Relaxed structures: Pd8Ga2Ge

One point defect at a time was put into Pd8Ga2Ge: Pd vacancy (next to 2 Ga, 2 Ge and 7 Pd); Ga-on-Pd antisite (next to 2 Ga, 2 Ge and 8 Pd); O interstitial. The perfect cell has 33 atoms. Its lattice was held, and the atoms relaxed.

Pd8Ga2Ge (Immm), relaxed in PBEsol:
{"group": "Immm", "cell": {"a": 4.072, "b": 6.988, "c": 11.374}, "sites": [["Ga", "4j", 0, 0.5, 0.1911], ["Ge", "2b", 0, 0.5, 0.5], ["Pd", "4g", 0, 0.3119, 0], ["Pd", "4i", 0, 0, 0.1392], ["Pd", "8l", 0, 0.2245, 0.3406]]}

A neutral Pd vacancy (next to 2 Ga, 2 Ge and 7 Pd) in Pd8Ga2Ge (Immm), 33-atom cell, relaxed in r2SCAN:
{"group": "Imm2", "cell": {"a": 11.455, "b": 12.281, "c": 7.044}, "sites": [["Ga", "4c", 0.1895, 0, 0.5129], ["Ga", "8e", 0.1926, 0.3294, 0.498], ["Ge", "2b", 0, 0.5, 0.9372], ["Ge", "4d", 0, 0.1765, 0.0058], ["Pd", "2a", 0, 0, 0.3526], ["Pd", "4c", 0.1204, 0, 0.9945], ["Pd", "4c", 0.1681, 0.5, 0.2886], ["Pd", "4c", 0.1758, 0.5, 0.7115], ["Pd", "4d", 0, 0.3391, 0.311], ["Pd", "4d", 0, 0.3418, 0.6892], ["Pd", "8e", 0.1444, 0.3402, 0.0026], ["Pd", "8e", 0.15, 0.1657, 0.7258], ["Pd", "8e", 0.1551, 0.1669, 0.2723]]}

A neutral Pd vacancy (next to 2 Ga, 2 Ge and 7 Pd) in Pd8Ga2Ge (Immm), 33-atom cell, relaxed in PBEsol:
{"group": "Imm2", "cell": {"a": 11.374, "b": 12.216, "c": 6.988}, "sites": [["Ga", "4c", 0.1875, 0, 0.5131], ["Ga", "8e", 0.1937, 0.3314, 0.4975], ["Ge", "2b", 0, 0.5, 0.9612], ["Ge", "4d", 0, 0.1756, 0.0052], ["Pd", "2a", 0, 0, 0.3446], ["Pd", "4c", 0.1224, 0, 0.9929], ["Pd", "4c", 0.1667, 0.5, 0.2833], ["Pd", "4c", 0.1752, 0.5, 0.7162], ["Pd", "4d", 0, 0.3391, 0.3103], ["Pd", "4d", 0, 0.3448, 0.6901], ["Pd", "8e", 0.1453, 0.3377, 0.0017], ["Pd", "8e", 0.1482, 0.1666, 0.7228], ["Pd", "8e", 0.1545, 0.167, 0.2739]]}

A neutral Ga-on-Pd antisite (next to 2 Ga, 2 Ge and 8 Pd) in Pd8Ga2Ge (Immm), 33-atom cell, relaxed in r2SCAN:
{"group": "Imm2", "cell": {"a": 7.044, "b": 12.281, "c": 11.455}, "sites": [["Ga", "2a", 0, 0, 0.3143], ["Ga", "2a", 0, 0, 0.6786], ["Ga", "2b", 0, 0.5, 0.876], ["Ga", "4d", 0, 0.3226, 0.6819], ["Ga", "4d", 0, 0.3287, 0.3139], ["Ge", "2a", 0, 0, 0.9994], ["Ge", "4d", 0, 0.2975, 0.0058], ["Pd", "2b", 0, 0.5, 0.1162], ["Pd", "4c", 0.1904, 0, 0.4912], ["Pd", "4c", 0.1994, 0.5, 0.69], ["Pd", "4c", 0.2072, 0.5, 0.3177], ["Pd", "4d", 0, 0.1487, 0.844], ["Pd", "4d", 0, 0.1494, 0.1596], ["Pd", "8e", 0.2, 0.3557, 0.5014], ["Pd", "8e", 0.2376, 0.1706, 0.6507], ["Pd", "8e", 0.2475, 0.1745, 0.3497]]}

A neutral Ga-on-Pd antisite (next to 2 Ga, 2 Ge and 8 Pd) in Pd8Ga2Ge (Immm), 33-atom cell, relaxed in PBEsol:
{"group": "Imm2", "cell": {"a": 6.988, "b": 12.216, "c": 11.374}, "sites": [["Ga", "2a", 0, 0, 0.8747], ["Ga", "2b", 0, 0.5, 0.3138], ["Ga", "2b", 0, 0.5, 0.6798], ["Ga", "4d", 0, 0.171, 0.3126], ["Ga", "4d", 0, 0.1769, 0.6831], ["Ge", "2b", 0, 0.5, 0.9993], ["Ge", "4d", 0, 0.2009, 0.0057], ["Pd", "2a", 0, 0, 0.1185], ["Pd", "4c", 0.1909, 0.5, 0.4921], ["Pd", "4c", 0.2008, 0, 0.6878], ["Pd", "4c", 0.2091, 0, 0.3193], ["Pd", "4d", 0, 0.3492, 0.8445], ["Pd", "4d", 0, 0.3495, 0.1587], ["Pd", "8e", 0.1996, 0.1454, 0.5012], ["Pd", "8e", 0.236, 0.3299, 0.6505], ["Pd", "8e", 0.2448, 0.3262, 0.3499]]}

A neutral O interstitial in Pd8Ga2Ge (Immm), 33-atom cell, relaxed in r2SCAN:
{"group": "Imm2", "cell": {"a": 11.455, "b": 12.281, "c": 7.044}, "sites": [["Ga", "4c", 0.1906, 0.5, 0.5143], ["Ga", "8e", 0.1909, 0.172, 0.5109], ["Ge", "2a", 0, 0, 0.9099], ["Ge", "4d", 0, 0.322, 0.0157], ["O", "2a", 0, 0, 0.1708], ["Pd", "2b", 0, 0.5, 0.3243], ["Pd", "2b", 0, 0.5, 0.6891], ["Pd", "4c", 0.1249, 0.5, 0.0059], ["Pd", "4c", 0.174, 0, 0.3068], ["Pd", "4c", 0.1775, 0, 0.7228], ["Pd", "4d", 0, 0.1627, 0.7041], ["Pd", "4d", 0, 0.163, 0.3195], ["Pd", "8e", 0.1513, 0.1641, 0.0104], ["Pd", "8e", 0.1539, 0.3326, 0.2816], ["Pd", "8e", 0.1543, 0.332, 0.7414]]}

A neutral O interstitial in Pd8Ga2Ge (Immm), 33-atom cell, relaxed in PBEsol:
{"group": "Imm2", "cell": {"a": 11.374, "b": 12.216, "c": 6.988}, "sites": [["Ga", "4c", 0.191, 0.5, 0.5134], ["Ga", "8e", 0.1924, 0.1718, 0.5111], ["Ge", "2a", 0, 0, 0.9145], ["Ge", "4d", 0, 0.322, 0.0134], ["O", "2a", 0, 0, 0.183], ["Pd", "2b", 0, 0.5, 0.3239], ["Pd", "2b", 0, 0.5, 0.6894], ["Pd", "4c", 0.1251, 0.5, 0.0061], ["Pd", "4c", 0.1744, 0, 0.3066], ["Pd", "4c", 0.1772, 0, 0.7219], ["Pd", "4d", 0, 0.1622, 0.7025], ["Pd", "4d", 0, 0.1624, 0.3181], ["Pd", "8e", 0.1501, 0.1632, 0.0098], ["Pd", "8e", 0.153, 0.3324, 0.2829], ["Pd", "8e", 0.1539, 0.3319, 0.7398]]}
